Relaxed structures: GeBi3SbSe7

In GeBi3SbSe7, every Bi atom was replaced by Sc, Ga or In. Each began in the structure of GeBi3SbSe7, and the atoms and the lattice relaxed within its symmetry.

GeIn3SbSe7 (P3m1), held on the lattice of GeBi3SbSe7, relaxed in rVV10:
{"group": "P3m1", "cell": {"a": 4.182, "c": 22.594}, "sites": [["Ge", "1a", 0, 0, 0.0002], ["In", "1b", "1/3", "2/3", 0.8442], ["In", "1c", "2/3", "1/3", 0.1562], ["In", "1c", "2/3", "1/3", 0.415], ["Sb", "1b", "1/3", "2/3", 0.5821], ["Se", "1a", 0, 0, 0.214], ["Se", "1a", 0, 0, 0.4966], ["Se", "1a", 0, 0, 0.7858], ["Se", "1b", "1/3", "2/3", 0.0712], ["Se", "1b", "1/3", "2/3", 0.3565], ["Se", "1c", "2/3", "1/3", 0.6498], ["Se", "1c", "2/3", "1/3", 0.9282]]}
